Relaxed structures: Zr3S4Se2

In Zr3S4Se2, a fraction x of the S atoms was replaced by Te. Every composition used one cell of 9 atoms with 4 of these sites, and the atoms and the lattice relaxed.

Zr3S4Se2 (Cm), relaxed in LDA (CP2K):
{"group": "Cm", "cell": {"a": 13.158, "b": 3.625, "c": 8.532, "beta": 104.2}, "sites": [["S", "2a", 0.0288, 0.5, 0.8059], ["S", "2a", 0.1962, 0, 0.1372], ["S", "2a", 0.3621, 0.5, 0.4701], ["S", "2a", 0.4744, 0, 0.1926], ["Se", "2a", 0.1312, 0, 0.5338], ["Se", "2a", 0.2984, 0.5, 0.8692], ["Zr", "2a", 0.0025, 0, 0.0007], ["Zr", "2a", 0.1689, 0.5, 0.3278], ["Zr", "2a", 0.3376, 0, 0.6626]]}

Zr3TeS3Se2 (Cm), relaxed in r2SCAN+rVV10 (our DFT code):
{"group": "Cm", "cell": {"a": 14.014, "b": 3.763, "c": 9.162, "beta": 107.08}, "sites": [["S", "2a", 0.0199, 0.5, 0.8144], ["S", "2a", 0.3535, 0.5, 0.4871], ["S", "2a", 0.4804, 0, 0.1797], ["Se", "2a", 0.1343, 0, 0.5279], ["Se", "2a", 0.3022, 0.5, 0.8572], ["Te", "2a", 0.2122, 0, 0.1318], ["Zr", "2a", 0.1633, 0.5, 0.3402], ["Zr", "2a", 0.3361, 0, 0.6652], ["Zr", "2a", 0.4981, 0.5, 0.9965]]}

Zr3TeS3Se2 (Cm), relaxed in rVV10 (our DFT code):
{"group": "Cm", "cell": {"a": 13.977, "b": 3.786, "c": 9.195, "beta": 106.54}, "sites": [["S", "2a", 0.0221, 0.5, 0.8133], ["S", "2a", 0.3547, 0.5, 0.4849], ["S", "2a", 0.4786, 0, 0.18], ["Se", "2a", 0.1319, 0, 0.5309], ["Se", "2a", 0.3003, 0.5, 0.8576], ["Te", "2a", 0.2145, 0, 0.1315], ["Zr", "2a", 0.1619, 0.5, 0.3414], ["Zr", "2a", 0.3377, 0, 0.6641], ["Zr", "2a", 0.4982, 0.5, 0.9963]]}

Zr3TeS3Se2 (Cm), relaxed in LDA (CP2K):
{"group": "Cm", "cell": {"a": 13.617, "b": 3.643, "c": 8.975, "beta": 107.15}, "sites": [["S", "2a", 0.0237, 0.5, 0.8119], ["S", "2a", 0.3564, 0.5, 0.4844], ["S", "2a", 0.4772, 0, 0.1806], ["Se", "2a", 0.13, 0, 0.531], ["Se", "2a", 0.2985, 0.5, 0.8595], ["Te", "2a", 0.217, 0, 0.1304], ["Zr", "2a", 0.163, 0.5, 0.3418], ["Zr", "2a", 0.3363, 0, 0.6651], ["Zr", "2a", 0.4979, 0.5, 0.9953]]}

Zr3Te2S2Se2 (Cm), relaxed in rVV10 (our DFT code):
{"group": "Cm", "cell": {"a": 14.415, "b": 3.805, "c": 9.283, "beta": 106.65}, "sites": [["S", "2a", 0.1864, 0, 0.1504], ["S", "2a", 0.3532, 0.5, 0.4785], ["Se", "2a", 0.1396, 0, 0.5243], ["Se", "2a", 0.3088, 0.5, 0.856], ["Te", "2a", 0.0444, 0.5, 0.7893], ["Te", "2a", 0.4587, 0, 0.2107], ["Zr", "2a", 0.0033, 0, 0.001], ["Zr", "2a", 0.1742, 0.5, 0.3317], ["Zr", "2a", 0.3316, 0, 0.6581]]}

Zr3Te2S2Se2 (Cm), relaxed in LDA (CP2K):
{"group": "Cm", "cell": {"a": 14.032, "b": 3.667, "c": 9.041, "beta": 107.12}, "sites": [["S", "2a", 0.1876, 0, 0.1497], ["S", "2a", 0.3549, 0.5, 0.476], ["Se", "2a", 0.1382, 0, 0.5267], ["Se", "2a", 0.3075, 0.5, 0.8559], ["Te", "2a", 0.0468, 0.5, 0.789], ["Te", "2a", 0.4564, 0, 0.2113], ["Zr", "2a", 0.0033, 0, 0.001], ["Zr", "2a", 0.1732, 0.5, 0.333], ["Zr", "2a", 0.3321, 0, 0.6574]]}

Zr3Te3SSe2 (Cm), relaxed in rVV10 (our DFT code):
{"group": "Cm", "cell": {"a": 14.564, "b": 3.874, "c": 9.66, "beta": 108.26}, "sites": [["S", "2a", 0.1826, 0, 0.1637], ["Se", "2a", 0.1397, 0, 0.5211], ["Se", "2a", 0.3088, 0.5, 0.8499], ["Te", "2a", 0.0453, 0.5, 0.8035], ["Te", "2a", 0.373, 0.5, 0.4664], ["Te", "2a", 0.4529, 0, 0.1932], ["Zr", "2a", 0.0045, 0, 0.0025], ["Zr", "2a", 0.1639, 0.5, 0.3312], ["Zr", "2a", 0.3295, 0, 0.6685]]}

Zr3Te3SSe2 (Cm), relaxed in LDA (CP2K):
{"group": "Cm", "cell": {"a": 14.186, "b": 3.741, "c": 9.424, "beta": 108.96}, "sites": [["S", "2a", 0.1839, 0, 0.1641], ["Se", "2a", 0.1385, 0, 0.5222], ["Se", "2a", 0.3074, 0.5, 0.8485], ["Te", "2a", 0.0476, 0.5, 0.8047], ["Te", "2a", 0.3746, 0.5, 0.4648], ["Te", "2a", 0.4505, 0, 0.1936], ["Zr", "2a", 0.0035, 0, 0.0029], ["Zr", "2a", 0.1631, 0.5, 0.3319], ["Zr", "2a", 0.3309, 0, 0.6674]]}

Zr3Te4Se2 (Cm), relaxed in rVV10 (our DFT code):
{"group": "Cm", "cell": {"a": 14.901, "b": 3.943, "c": 9.528, "beta": 106.81}, "sites": [["Se", "2a", 0.1421, 0, 0.5263], ["Se", "2a", 0.3066, 0.5, 0.8576], ["Te", "2a", 0.0342, 0.5, 0.7961], ["Te", "2a", 0.1991, 0, 0.132], ["Te", "2a", 0.3689, 0.5, 0.4701], ["Te", "2a", 0.4625, 0, 0.2045], ["Zr", "2a", 0.1655, 0.5, 0.3423], ["Zr", "2a", 0.3267, 0, 0.6734], ["Zr", "2a", 0.4943, 0.5, 0.9977]]}

Zr3Te4Se2 (Cm), relaxed in LDA (CP2K):
{"group": "Cm", "cell": {"a": 14.521, "b": 3.811, "c": 9.262, "beta": 107.4}, "sites": [["Se", "2a", 0.1408, 0, 0.5273], ["Se", "2a", 0.3053, 0.5, 0.8586], ["Te", "2a", 0.0356, 0.5, 0.7953], ["Te", "2a", 0.2002, 0, 0.1311], ["Te", "2a", 0.3703, 0.5, 0.4688], ["Te", "2a", 0.4609, 0, 0.2055], ["Zr", "2a", 0.1655, 0.5, 0.3426], ["Zr", "2a", 0.3272, 0, 0.6731], ["Zr", "2a", 0.494, 0.5, 0.9977]]}
